Relaxed structures: LiNbO3

A uniaxial stress strained LiNbO3 along [11-20]. Positive strain is tensile. The atoms and the rest of the lattice relaxed, so that the only stress is the imposed one.

LiNbO3 (R3c), -1% uniaxial strain along [11-20], relaxed in PBEsol (Quantum ESPRESSO):
{"group": "Cc", "cell": {"a": 8.915, "b": 5.083, "c": 5.487, "beta": 122.66}, "sites": [["Li", "4a", 0.468, 0.2487, 0.1538], ["Nb", "4a", 0.2493, 0.2484, 0.5025], ["O", "4a", 0.0147, 0.1222, 0.3083], ["O", "4a", 0.2095, 0.4279, 0.8091], ["O", "4a", 0.3367, 0.0548, 0.3109]]}

LiNbO3 (R3c), -2% uniaxial strain along [11-20], relaxed in PBEsol (Quantum ESPRESSO):
{"group": "Cc", "cell": {"a": 8.938, "b": 5.032, "c": 5.497, "beta": 122.6}, "sites": [["Li", "4a", 0.4679, 0.2476, 0.1527], ["Nb", "4a", 0.2481, 0.247, 0.5029], ["O", "4a", 0.0149, 0.1205, 0.3077], ["O", "4a", 0.2093, 0.4265, 0.809], ["O", "4a", 0.338, 0.0554, 0.3122]]}

LiNbO3 (R3c), -3% uniaxial strain along [11-20], relaxed in PBEsol (Quantum ESPRESSO):
{"group": "Cc", "cell": {"a": 8.962, "b": 4.98, "c": 5.506, "beta": 122.53}, "sites": [["Li", "4a", 0.4678, 0.2464, 0.1514], ["Nb", "4a", 0.2469, 0.2456, 0.5032], ["O", "4a", 0.0151, 0.1188, 0.3074], ["O", "4a", 0.2091, 0.4251, 0.8091], ["O", "4a", 0.3392, 0.0561, 0.3134]]}

LiNbO3 (R3c), -3% uniaxial strain along [11-20], other dimensions held, relaxed in PBEsol (Quantum ESPRESSO):
{"group": "Cc", "cell": {"a": 8.893, "b": 4.98, "c": 5.479, "beta": 122.75}, "sites": [["Li", "4a", 0.4676, 0.2473, 0.1509], ["Nb", "4a", 0.2483, 0.2468, 0.5034], ["O", "4a", 0.0142, 0.1167, 0.3082], ["O", "4a", 0.2078, 0.4236, 0.8091], ["O", "4a", 0.3403, 0.0571, 0.313]]}
